Relaxed structures: Mg2ZnO3

In Mg2ZnO3, a fraction x of the Zn atoms was replaced by Cd. Every composition used one cell of 12 atoms with 2 of these sites, and the atoms and the lattice relaxed.

Mg2ZnO3 (P21/m), relaxed in RPBE (VASP):
{"group": "P2_1/m", "cell": {"a": 5.286, "b": 3.06, "c": 7.487, "beta": 90.02}, "sites": [["Mg", "2e", 0.0846, 0.25, 0.669], ["Mg", "2e", 0.251, 0.75, 0.0037], ["O", "2e", 0.0787, 0.25, 0.1646], ["O", "2e", 0.242, 0.75, 0.5029], ["O", "2e", 0.4122, 0.25, 0.8387], ["Zn", "2e", 0.4167, 0.25, 0.3337]]}

Mg2ZnO3 (P21/m), relaxed in vdW-DF (SIESTA):
{"group": "P2_1/m", "cell": {"a": 5.301, "b": 3.064, "c": 7.506, "beta": 90.03}, "sites": [["Mg", "2e", 0.0847, 0.75, 0.3312], ["Mg", "2e", 0.2511, 0.25, 0.9963], ["O", "2e", 0.079, 0.75, 0.8351], ["O", "2e", 0.2424, 0.25, 0.4974], ["O", "2e", 0.4127, 0.75, 0.1619], ["Zn", "2e", 0.417, 0.75, 0.6657]]}

Mg4ZnCdO6 (Pm), relaxed in RPBE (VASP):
{"group": "Pm", "cell": {"a": 5.407, "b": 3.112, "c": 7.655, "beta": 90.24}, "sites": [["Cd", "1a", 0.4173, 0, 0.3351], ["Mg", "1a", 0.0814, 0, 0.6724], ["Mg", "1a", 0.7504, 0, 0.9929], ["Mg", "1b", 0.2496, 0.5, 0.9977], ["Mg", "1b", 0.9157, 0.5, 0.3305], ["O", "1a", 0.0692, 0, 0.1583], ["O", "1a", 0.4113, 0, 0.8381], ["O", "1a", 0.7712, 0, 0.5021], ["O", "1b", 0.2311, 0.5, 0.5195], ["O", "1b", 0.5991, 0.5, 0.146], ["O", "1b", 0.9193, 0.5, 0.8348], ["Zn", "1b", 0.5844, 0.5, 0.6726]]}

Mg4ZnCdO6 (Pm), relaxed in vdW-DF (SIESTA):
{"group": "Pm", "cell": {"a": 5.422, "b": 3.12, "c": 7.679, "beta": 90.21}, "sites": [["Cd", "1a", 0.4173, 0, 0.335], ["Mg", "1a", 0.0817, 0, 0.6721], ["Mg", "1a", 0.7502, 0, 0.9931], ["Mg", "1b", 0.2495, 0.5, 0.9977], ["Mg", "1b", 0.9159, 0.5, 0.331], ["O", "1a", 0.0693, 0, 0.1586], ["O", "1a", 0.4115, 0, 0.8377], ["O", "1a", 0.7705, 0, 0.5024], ["O", "1b", 0.2315, 0.5, 0.519], ["O", "1b", 0.5986, 0.5, 0.1463], ["O", "1b", 0.9191, 0.5, 0.8346], ["Zn", "1b", 0.5849, 0.5, 0.6724]]}

Mg2CdO3 (P21/m), relaxed in PBEsol (our DFT code):
{"group": "P2_1/m", "cell": {"a": 5.411, "b": 3.087, "c": 7.616, "beta": 90.39}, "sites": [["Cd", "2e", 0.4167, 0.25, 0.3314], ["Mg", "2e", 0.0809, 0.25, 0.6727], ["Mg", "2e", 0.2475, 0.75, 0.0014], ["O", "2e", 0.0718, 0.25, 0.1597], ["O", "2e", 0.2199, 0.75, 0.512], ["O", "2e", 0.3991, 0.25, 0.851]]}

Mg2CdO3 (P21/m), relaxed in r2SCAN (our DFT code):
{"group": "P2_1/m", "cell": {"a": 5.42, "b": 3.084, "c": 7.614, "beta": 90.37}, "sites": [["Cd", "2e", 0.4169, 0.25, 0.331], ["Mg", "2e", 0.0802, 0.25, 0.6723], ["Mg", "2e", 0.2465, 0.75, 0.0002], ["O", "2e", 0.0719, 0.25, 0.1598], ["O", "2e", 0.2197, 0.75, 0.5121], ["O", "2e", 0.3983, 0.25, 0.851]]}
